Crystal record: Ir3Cu4Al3 (P2/m)

The starting structure is that of Cu2Al3 (P-3m1), with half of the Al replaced by Ir in one ordered arrangement.

Method
Structure relaxed by r2SCAN in our DFT code. Also run on that structure: the hybrid HSE06 (our DFT code). Relaxed separately: PBEsol (our DFT code) and the machine-learned potential PET-OMat-S.

Computing times, on virtual CPUs of a shared AMD EPYC server
Method | k-points | One run
r2SCAN (our DFT code) | 5×11×4 | 66 s on 1 CPU
r2SCAN (VASP) | 5×11×4 | not given
PBEsol (our DFT code) | 5×11×4 | 45 s on 1 CPU
r2SCAN+SOC (our DFT code) | 5×11×4 | 68 s on 2 CPUs
HSE06 (our DFT code) | 5×10×4 | 50 s on 6 CPUs
PET-OMat-S | n/a | under 1 s on 1 CPU
One run is the wall time to compute the 10-atom cell from scratch, at fixed geometry with those k-points, plus any analysis of its bands, orbitals and charges, which differs between methods.

HSE06 tends to make a metal's bands too wide and its moments too large, so a GGA is often nearer to measurement. The density of states is a broadened average over interpolated bands, and can be 20% or more from the value at the Fermi level itself.

Properties
Property | r2SCAN | HSE06 | PBEsol | PET-OMat-S
Formation energy (eV/atom) | −0.281 | n/a | −0.235 | −0.273
Volume per atom (Å³) | 13.66 | n/a | 13.45 | 14.00
Bulk modulus (GPa) | n/a | n/a | 181 | 151
Density of states at E_F (states/eV per atom) | 0.45 | 0.36 | 0.47 | n/a
Shear modulus (GPa) | n/a | n/a | 60 | 59
Debye temperature from elasticity (K) | n/a | n/a | 325 | 323
Highest phonon at Γ (cm⁻¹) | n/a | n/a | 372 | 377

It has no band gap in r2SCAN. It has none in HSE06 either.

Stability
At 0 K, PBEsol finds no imaginary vibration at the zone centre.

Structure
The crystal is monoclinic (P2/m). Its primitive cell in POSCAR format:
Ir3Cu4Al3
1.0
5.7655 0 0.8835
0 2.8556 0
1.2709 0 8.494
Al Cu Ir
3 4 3
Direct
0.3624 0.5 0.8572
0 0.5 0.5
0.6376 0.5 0.1428
0.1662 0 0.6835
0.8012 0.5 0.8229
0.1988 0.5 0.1771
0.8338 0 0.3165
0 0 0
0.628 0 0.6246
0.372 0 0.3754